Cubic AuNbF6 from first principles

AuNbF6 was built from CuNbF6 (Fm-3m) by replacing Cu by Au.

Method
We optimised the atoms and lattice with plane-wave HSE06 in VASP, keeping the symmetry. For comparison we relaxed it with r2SCAN (VASP) and the machine-learned potential SevenNet-l3i5+D3(BJ).

Computing times, on virtual CPUs of a shared Intel Xeon server
Method | k-points | One run
HSE06 (VASP) | 4×4×4 | 12 min on 16 CPUs
r2SCAN (VASP) | 6×6×6 | 3.1 min on 2 CPUs
SCAN+rVV10 (VASP) | 6×6×6 | 5.6 min on 6 CPUs
LAK (VASP) | 6×6×6 | 3.9 min on 4 CPUs
PBE0 (VASP) | 3×3×3 | 3.6 min on 16 CPUs
SevenNet-l3i5+D3(BJ) | n/a | under 1 s on 1 CPU
One run is the wall time to compute the 8-atom cell from scratch, at fixed geometry with those k-points, plus any analysis of its bands, orbitals and charges, which differs between methods. Semilocal runs correct the energies, forces and stresses of HSE06 (VASP) and PBE0 (VASP) for a coarse k-mesh, and a single run's time leaves them out.

A machine-learned potential finds that this structure, once disturbed, distorts and gains at least 35 meV per atom.

Structure
The crystal is cubic (Fm-3m). Its primitive cell in fractional coordinates:
a, b, c = 6.27, 6.27, 6.27 Å; α, β, γ = 60°, 60°, 60°
F 0.7139 0.2861 0.2861
F 0.2861 0.7139 0.7139
F 0.2861 0.7139 0.2861
F 0.7139 0.2861 0.7139
F 0.2861 0.2861 0.7139
F 0.7139 0.7139 0.2861
Au 0 0 0
Nb 0.5 0.5 0.5

Nb has 6 F at 1.90 Å; Au has 6 F at 2.54 Å.

Properties
Band gap (eV): HSE06 gives 4.01, r2SCAN gives 2.39
Formation energy (eV/atom): HSE06 gives −2.548, r2SCAN gives −2.579, SevenNet-l3i5+D3(BJ) gives −2.267
Volume per atom (Å³): HSE06 gives 21.79, r2SCAN gives 21.09, SevenNet-l3i5+D3(BJ) gives 21.33
Harmonic-mean electron mass (m_e): r2SCAN gives 0.845
Highest TO phonon at Γ (cm⁻¹): SevenNet-l3i5+D3(BJ) gives 650

In HSE06 the gap is indirect; the valence edge is mainly Au d; the conduction edge is mainly Au s.

Stability
At 0 K, PBEsol in the program VASP finds it unstable against strain.